Crystal record: Ru3CuAl4 (P2/m)

This crystal was derived from Co3CuAl4 (P2/m; itself made from Al by substitution) by replacing Co by Ru.

Structure relaxed by r2SCAN in the program VASP. Relaxed separately: PBEsol (VASP) and the machine-learned potential MACE-MPA-0.

Computing times, on virtual CPUs of a shared Intel Xeon server
Method | k-points | One run
r2SCAN (VASP) | 10×14×5 | 4.9 min on 8 CPUs
PBEsol (VASP) | 10×14×5 | 3.3 min on 2 CPUs
MACE-MPA-0 | n/a | under 1 s on 1 CPU
One run is the wall time to compute the 8-atom cell from scratch, at fixed geometry with those k-points, plus any analysis of its bands, orbitals and charges, which differs between methods.

The density of states is a broadened average over interpolated bands, and can be 20% or more from the value at the Fermi level itself.

Formation energy (eV/atom): r2SCAN gives −0.550, PBEsol gives −0.479, MACE-MPA-0 gives −0.494
Volume per atom (Å³): r2SCAN gives 13.40, PBEsol gives 13.36, MACE-MPA-0 gives 13.75
Bulk modulus (GPa): MACE-MPA-0 gives 156
Density of states at E_F (states/eV per atom): r2SCAN gives 0.43, PBEsol gives 0.45

It has no band gap in r2SCAN, and the states at the Fermi level are mainly Ru d.

At 0 K, MACE-MPA-0 finds a vibration that is very soft or unstable.

{"space_group": "P2/m (No. 10)", "abc_angstrom": [4.116, 3.04, 8.62], "angles": [90, 96.31, 90], "sites": [["Al", "2m", 0.0623, 0, 0.733], ["Al", "1b", 0, 0.5, 0], ["Al", "1g", 0.5, 0, 0.5], ["Ru", "1f", 0, 0.5, 0.5], ["Ru", "2n", 0.4311, 0.5, 0.2394], ["Cu", "1d", 0.5, 0, 0]]}